Crystal record: AlPd2Ga (Cmcm)

AlPd2Ga was built from MgPd2Ga (Cmcm) by replacing Mg by Al.

Method
Structure relaxed by r2SCAN in a DFT program. Relaxed separately: the hybrid HSE06 and PBEsol.

Computing times, on virtual CPUs of a shared AMD EPYC server
Method | k-points | One run
r2SCAN | 8×8×9 | 94 s on 1 CPU
PBEsol | 8×8×9 | 60 s on 1 CPU
r2SCAN+SOC | 8×8×9 | 2 min on 2 CPUs
HSE06 | 7×7×7 | 73 s on 6 CPUs
HSEsol | 7×7×7 | 71 s on 6 CPUs
One run is the wall time to compute the 8-atom cell from scratch, at fixed geometry with those k-points, plus any analysis of its bands, orbitals and charges, which differs between methods.

The resistivity is only the part that phonons cause in a perfect, ordered crystal, by the Boltzmann equation with harmonic phonons and no thermal expansion. In tests, half of 74 compounds measured 1.1 to 2 times r2SCAN's value, or 1.2 to 2.1 times PBEsol's, in part from their defects. A quarter measured more, carbides often several times as much, and a few about a third less than was computed. The mean over directions is the inverse of the mean conductivity, and is near a polycrystal's value. HSE06 tends to make a metal's bands too wide and its moments too large, so a GGA is often nearer to measurement.

Properties
Property | r2SCAN | HSE06 | PBEsol
Formation energy (eV/atom) | −0.725 | −0.894 | −0.744
Volume per atom (Å³) | 14.33 | 14.37 | 14.19
Resistivity from phonons at 300 K (mean over directions), in μΩ cm | 13.1 | n/a | 15.8
Bulk modulus (GPa) | n/a | n/a | 165

It has no band gap in r2SCAN. It has none in HSE06 or HSEsol either.

Stability
At 0 K, r2SCAN finds no imaginary vibration in a supercell of 96 atoms.

Structure
The crystal is orthorhombic (Cmcm). Its primitive cell in JSON:
{"lattice_angstrom": [[3.0541, -4.3273, 0.0], [3.0541, 4.3273, 0.0], [0.0, 0.0, 4.3367]], "species": ["Al", "Al", "Ga", "Ga", "Pd", "Pd", "Pd", "Pd"], "fractional": [[0.8757, 0.1243, 0.75], [0.1243, 0.8757, 0.25], [0.372, 0.628, 0.75], [0.628, 0.372, 0.25], [0.875, 0.6275, 0.75], [0.125, 0.3725, 0.25], [0.6275, 0.875, 0.25], [0.3725, 0.125, 0.75]]}